Crystal record: InGaAl5As7 (Cm)

The starting structure is that of AlAs (F-43m), with 1/7 of the Al replaced by In and 1/7 of the Al replaced by Ga in one ordered arrangement.

The geometry is from PBE (VASP, 450 eV cutoff) under symmetry constraints. Single-point runs followed with the hybrid PBE0@PBE (GPAW). Values from the machine-learned potential PET-OMat-S follow a separate relaxation.

Computing times, on virtual CPUs of a shared server
Method | k-points | One run
PBE (VASP) | 7×7×3 | not given
PBE0@PBE (GPAW) | 4×4×2 | 9.2 min on 4 CPUs
PET-OMat-S | n/a | under 1 s on 1 CPU
One run is the wall time to compute the 14-atom cell from scratch, at fixed geometry with those k-points, plus any analysis of its bands, orbitals and charges, which differs between methods.

The crystal is monoclinic (Cm). Its primitive cell in extended XYZ format, in Å:
14
Lattice="-4.0987 0 0 -2.0493 3.3396 -8.2799 0 -10.0399 0" pbc="T T T"
Al -2.049 -6.64 -8.27
Al -2.049 -0.015 -3.49
Al -4.099 -3.324 -2.435
Al -2.049 -3.426 -5.926
Al -4.099 -6.699 -4.691
Ga -2.049 -6.692 -1.214
As -2.049 -9.186 -1.16
As -4.099 0.864 -4.583
As -4.099 -2.4 -0.147
As -2.049 -2.513 -3.606
As -4.099 -2.659 -7.103
As -4.099 -5.815 -2.364
As -2.049 -5.915 -5.882
In -4.099 -0.01 -7.089

Property | Method and value
Band gap (eV) | PBE gives 1.05, PBE0@PBE gives 2.40
Formation energy (eV/atom) | PBE gives −0.425, PET-OMat-S gives −0.417
Volume per atom (Å³) | PBE gives 24.34, PET-OMat-S gives 24.34
Bulk modulus (GPa) | PET-OMat-S gives 63
Harmonic-mean electron mass (m_e) | PBE gives 0.076
Harmonic-mean hole mass (m_e) | PBE gives 0.18

In PBE the gap is direct; the valence edge is mainly As p; the conduction edge is mainly As s and Al s. The tight-binding model GFN1-xTB disagrees on the volume per atom, giving 22.49 Å³.

At 0 K, PET-OMat-S finds no imaginary vibration in a supercell of 56 atoms.